Relaxed structures: CdSb6S8I4

One point defect at a time was put into CdSb6S8I4: I vacancy (1-fold site); Cd-on-I antisite (3-fold site). The perfect cell has 38 atoms. Its lattice was held, and the atoms relaxed.

CdSb6S8I4 (P-1), relaxed in r2SCAN:
{"group": "P-1", "cell": {"a": 8.201, "b": 9.089, "c": 9.092, "alpha": 86.54, "beta": 63.56, "gamma": 76.19}, "sites": [["Cd", "1a", 0, 0, 0], ["I", "2i", 0.3197, 0.7075, 0.5292], ["I", "2i", 0.384, 0.27, 0.0784], ["S", "2i", 0.0851, 0.6889, 0.9878], ["S", "2i", 0.1022, 0.9562, 0.2518], ["S", "2i", 0.1159, 0.3545, 0.5806], ["S", "2i", 0.3327, 0.0434, 0.7507], ["Sb", "2i", 0.2068, 0.6681, 0.2024], ["Sb", "2i", 0.221, 0.0518, 0.5317], ["Sb", "2i", 0.2417, 0.3282, 0.7998]]}

CdSb6S8I4 (P-1), relaxed in PBEsol:
{"group": "P-1", "cell": {"a": 8.158, "b": 8.794, "c": 8.832, "alpha": 86.49, "beta": 76.36, "gamma": 62.54}, "sites": [["Cd", "1a", 0, 0, 0], ["I", "2i", 0.3197, 0.5257, 0.6995], ["I", "2i", 0.3909, 0.0747, 0.2696], ["S", "2i", 0.0893, 0.9823, 0.6839], ["S", "2i", 0.0989, 0.257, 0.9591], ["S", "2i", 0.1271, 0.5629, 0.3595], ["S", "2i", 0.3348, 0.7455, 0.0416], ["Sb", "2i", 0.2064, 0.2083, 0.662], ["Sb", "2i", 0.2327, 0.5098, 0.0516], ["Sb", "2i", 0.2437, 0.7944, 0.337]]}

A neutral Cd-on-I antisite (3-fold site) in CdSb6S8I4 (P-1), 38-atom cell, relaxed in r2SCAN:
38
Lattice="4.5033 0.5739 -7.9309 -6.5567 8.4327 -0.4329 5.2915 8.8801 8.27" pbc="T T T"
Sb -0.185 6.097 -6.611
S -0.357 8.596 -6.306
Sb -2.275 8.405 -4.649
I 4.216 3.058 -4.297
I 1.894 6.495 -3.865
Sb 1.722 9.498 -3.884
S -0.106 3.294 -3.535
S 1.733 12.223 -3.423
S -4.708 9.068 -2.563
S -0.165 9.317 -2.229
S 3.404 9.376 -2.019
Sb 1.698 3.154 -1.788
Sb -0.357 11.836 -1.804
Sb 3.334 11.869 -1.61
I -2.323 6.335 -0.757
I 5.959 6.821 -0.561
S 3.398 15.056 -0.212
S 1.701 6.196 -0.133
Cd 1.445 8.887 -0.083
S -0.002 2.744 0.042
S 1.373 11.627 0.018
I -2.591 11.121 0.282
Sb 1.421 14.797 1.407
Sb -0.122 5.811 1.557
Sb 3.535 6.136 1.683
S -0.32 8.312 1.946
S 3.231 8.664 1.994
Cd 6.7 11.721 1.967
S 7.929 8.891 2.137
S 3.175 14.668 3.328
S 1.708 5.689 3.377
Sb 1.436 8.386 3.744
I 1.11 11.357 3.764
I -0.899 14.906 3.888
Sb 5.321 9.647 4.395
S 3.553 9.28 6.246
Sb 3.207 11.652 6.958
Cd -1.155 17.229 7.698

A neutral Cd-on-I antisite (3-fold site) in CdSb6S8I4 (P-1), 38-atom cell, relaxed in PBEsol:
38
Lattice="4.453 0.5528 -7.589 -6.5488 8.215 -0.4447 5.2672 8.6083 7.9372" pbc="T T T"
Sb -0.216 5.89 -6.301
S -0.39 8.391 -6.022
Sb -2.306 8.192 -4.305
I 4.242 3.015 -4.054
Sb 1.706 9.246 -3.871
I 1.843 6.245 -3.736
S -0.129 3.209 -3.556
S 1.706 11.94 -3.38
S -4.694 8.809 -2.492
S -0.185 9.042 -2.167
S 3.352 9.092 -1.939
Sb 1.69 3.125 -1.76
Sb -0.374 11.566 -1.788
Sb 3.31 11.607 -1.533
I -2.323 6.114 -0.76
I 5.818 6.662 -0.48
S 3.345 14.603 -0.265
S 1.682 5.985 -0.163
Cd 1.425 8.648 -0.051
S -0.074 2.703 0.024
S 1.328 11.347 0.088
I -2.707 10.832 0.216
Sb 1.38 14.317 1.369
Sb -0.163 5.565 1.52
Sb 3.503 5.893 1.659
Cd 6.671 11.459 1.812
S -0.336 8.087 1.902
S 3.191 8.424 2.013
S 7.879 8.656 2.109
S 3.105 14.183 3.298
S 1.649 5.473 3.382
I 1.087 11.107 3.68
I -0.891 14.405 3.726
Sb 1.389 8.099 3.79
Sb 5.344 9.262 4.045
S 3.551 8.942 5.871
Sb 3.184 11.38 6.457
Cd -1.201 16.765 7.368
